Relaxed structures: LaAg5Zn7

One point defect at a time was put into LaAg5Zn7: Zn vacancy (next to 4 Ag, 2 La and 6 Zn); Zn vacancy (next to 5 Ag, 2 La and 5 Zn); Ag vacancy (site 1 of 3). The perfect cell has 26 atoms. Its lattice was held, and the atoms relaxed.

LaAg5Zn7 (C2), relaxed in r2SCAN:
{"group": "C2", "cell": {"a": 10.699, "b": 9.051, "c": 5.496, "beta": 120.65}, "sites": [["Ag", "2b", 0, 0.7901, 0.5], ["Ag", "4c", 0.2385, 0.2621, 0.4898], ["Ag", "4c", 0.2391, 0.2622, 0.987], ["La", "2a", 0, 0, 0], ["Zn", "2a", 0, 0.362, 0], ["Zn", "2a", 0, 0.6447, 0], ["Zn", "2b", 0, 0.2044, 0.5], ["Zn", "4c", 0.142, 0.5158, 0.6383], ["Zn", "4c", 0.2258, 0.0095, 0.7242]]}

A neutral Zn vacancy (next to 4 Ag, 2 La and 6 Zn) in LaAg5Zn7 (C2), 26-atom cell, relaxed in PBEsol:
25
Lattice="2.7248 4.5761 -4.484 2.7248 4.5761 4.484 8.1433 -4.5592 -4.484" pbc="T T T"
Ag 9.542 1.951 -6.474
Ag 9.296 -1.034 -5.853
Ag 7.006 1.06 -5.853
La 8.157 -4.262 -4.581
Zn 5.213 2.682 -4.616
La 8.145 4.287 -4.581
Zn 11.225 2.551 -4.112
Zn 7.27 -0.964 -3.969
Zn 9.032 0.99 -3.969
Zn 4.972 0.148 -3.333
Zn 5.442 4.58 -2.831
Ag 9.59 -1.994 -2.562
Ag 6.712 2.019 -2.562
Ag 3.717 2.515 -2.49
Ag 2.717 0.004 -1.963
Ag 9.485 2.65 -1.99
Ag 8.151 0.013 -1.438
Zn 7.485 4.269 -1.328
Zn 3.398 4.892 -1.328
Zn 5.403 3.185 -0.219
Zn 5.48 5.976 -0.219
Zn 2.946 1.902 -0.132
Zn 7.802 2.05 0.372
Zn 3.187 4.436 1.151
Ag 4.442 2.07 1.994

A neutral Zn vacancy (next to 4 Ag, 2 La and 6 Zn) in LaAg5Zn7 (C2), 26-atom cell, relaxed in r2SCAN:
25
Lattice="2.7592 4.6083 -4.5253 2.7592 4.6083 4.5253 8.2335 -4.5838 -4.5253" pbc="T T T"
Ag 9.604 1.894 -6.553
Ag 9.424 -1.034 -5.762
Ag 7.065 1.071 -5.762
La 8.245 -4.27 -4.645
Zn 5.233 2.716 -4.646
La 8.243 4.307 -4.645
Zn 11.339 2.518 -4.224
Zn 7.312 -0.951 -3.936
Zn 9.177 0.988 -3.936
Zn 4.98 0.185 -3.415
Zn 5.507 4.614 -2.864
Ag 9.683 -1.977 -2.619
Ag 6.806 2.014 -2.619
Ag 3.732 2.535 -2.515
Ag 2.748 0.006 -1.969
Ag 9.644 2.751 -2.027
Ag 8.244 0.018 -1.423
Zn 7.553 4.296 -1.374
Zn 3.461 4.933 -1.374
Zn 5.477 3.217 -0.231
Zn 5.537 6.011 -0.231
Zn 3.022 1.904 -0.121
Zn 7.909 2.127 0.301
Zn 3.275 4.436 1.111
Ag 4.523 2.085 2.01

A neutral Zn vacancy (next to 5 Ag, 2 La and 5 Zn) in LaAg5Zn7 (C2), 26-atom cell, relaxed in PBEsol:
25
Lattice="2.7248 4.5761 -4.484 2.7248 4.5761 4.484 8.1433 -4.5592 -4.484" pbc="T T T"
Ag 12.236 2.319 -6.701
Ag 9.485 -2.225 -6.623
Ag 6.707 1.841 -5.835
Zn 8.183 -1.248 -4.351
Zn 10.951 2.713 -4.412
La 8.224 4.599 -4.421
Zn 8.823 1.26 -4.277
Zn 5.274 -0.041 -3.156
Ag 6.72 2.252 -2.841
Zn 5.363 4.583 -2.635
Zn 11.038 4.681 -2.562
Ag 6.716 -2.178 -2.186
Ag 4.1 2.356 -2.245
Ag 6.835 6.781 -2.121
Ag 9.452 2.661 -2.016
Ag 2.823 -0.078 -1.854
Ag 8.196 0.155 -1.85
Zn 2.754 4.618 -1.337
Zn 7.522 4.37 -1.193
Zn 2.802 1.971 0.037
Zn 7.959 2.105 0.126
Zn 5.439 3.213 0.136
Zn 5.255 5.855 0.065
Zn 2.95 4.538 1.245
La 2.752 4.606 4.439

A neutral Ag vacancy (site 1 of 3) in LaAg5Zn7 (C2), 26-atom cell, relaxed in PBEsol:
25
Lattice="2.7248 4.5761 -4.484 2.7248 4.5761 4.484 8.1433 -4.5592 -4.484" pbc="T T T"
Ag 9.635 -1.854 -6.334
Ag 6.667 1.879 -6.334
Zn 7.119 -0.8 -4.805
Zn 9.183 0.825 -4.805
Zn 11.238 2.572 -4.642
La 8.122 -4.227 -4.32
Zn 5.219 2.45 -4.264
La 8.181 4.252 -4.32
Zn 4.827 -0.229 -3.087
Ag 9.206 -1.022 -2.779
Ag 7.096 1.048 -2.779
Zn 5.442 4.58 -2.796
Zn 10.876 4.589 -2.815
Ag 6.698 -2.033 -2.326
Ag 9.605 2.059 -2.326
Ag 4.624 2.216 -1.79
Ag 6.26 6.944 -1.79
Ag 2.717 0.004 -1.444
Zn 7.419 4.534 -1.179
Zn 3.464 4.626 -1.179
Zn 7.789 2.029 -0.158
Zn 2.94 2.135 0.22
Zn 5.408 3.182 0.546
Zn 5.476 5.979 0.546
Zn 3.332 4.814 1.397

A neutral Ag vacancy (site 1 of 3) in LaAg5Zn7 (C2), 26-atom cell, relaxed in r2SCAN:
25
Lattice="2.7592 4.6083 -4.5253 2.7592 4.6083 4.5253 8.2335 -4.5838 -4.5253" pbc="T T T"
Ag 9.755 -1.867 -6.4
Ag 6.734 1.904 -6.4
Zn 7.156 -0.75 -4.89
Zn 9.333 0.786 -4.89
Zn 11.353 2.56 -4.642
La 8.202 -4.247 -4.343
Zn 5.26 2.449 -4.311
La 8.287 4.284 -4.343
Zn 4.868 -0.206 -3.122
Zn 5.507 4.614 -2.854
Ag 9.31 -1.007 -2.803
Ag 7.179 1.044 -2.803
Zn 11.004 4.627 -2.815
Ag 6.778 -2.014 -2.341
Ag 9.711 2.051 -2.341
Ag 4.699 2.232 -1.809
Ag 6.316 6.996 -1.809
Ag 2.748 0.006 -1.446
Zn 3.563 4.649 -1.182
Zn 7.452 4.58 -1.182
Zn 7.895 2.085 -0.117
Zn 2.995 2.171 0.214
Zn 5.484 3.221 0.54
Zn 5.531 6.008 0.54
Zn 3.387 4.827 1.404
